MoTaTe4 (P-3m1)

MoTaTe4 was built from MoReS4 (P-3m1; itself made from MoS2 by substitution) by replacing S by Te, then replacing Re by Ta.

How was it computed?
We optimised the atoms and lattice with plane-wave rev-vdW-DF2 in VASP, keeping the symmetry.

Computing times, on virtual CPUs of a shared server
Method | k-points | One run
rev-vdW-DF2 (VASP) | 11×11×1 | 4.7 min on 16 CPUs
One run is the wall time to compute the 12-atom cell from scratch, at fixed geometry with those k-points, plus any analysis of its bands, orbitals and charges, which differs between methods.

The density of states is a broadened average over interpolated bands, and can be 20% or more from the value at the Fermi level itself.

What does the calculation predict?
Formation energy (eV/atom): rev-vdW-DF2 gives −0.274
Volume per atom (Å³): rev-vdW-DF2 gives 26.12
Density of states within 0.4 eV of E_F (states/eV per atom): rev-vdW-DF2 gives 0.44

It has no band gap in rev-vdW-DF2, and the states at the Fermi level are mainly Ta d and Te p.

Where are the atoms?
data_MoTaTe4
_symmetry_space_group_name_H-M 'P-3m1'
_symmetry_Int_Tables_number 164
_cell_length_a 3.604
_cell_length_b 3.604
_cell_length_c 27.866
_cell_angle_alpha 90
_cell_angle_beta 90
_cell_angle_gamma 120
loop_
_atom_site_label
_atom_site_fract_x
_atom_site_fract_y
_atom_site_fract_z
Te1 0.6667 0.3333 0.0592
Te2 0.6667 0.3333 0.1928
Te3 0.3333 0.6667 0.4396
Te4 0.3333 0.6667 0.3111
Mo1 0.6667 0.3333 0.3753
Ta1 0.3333 0.6667 0.1261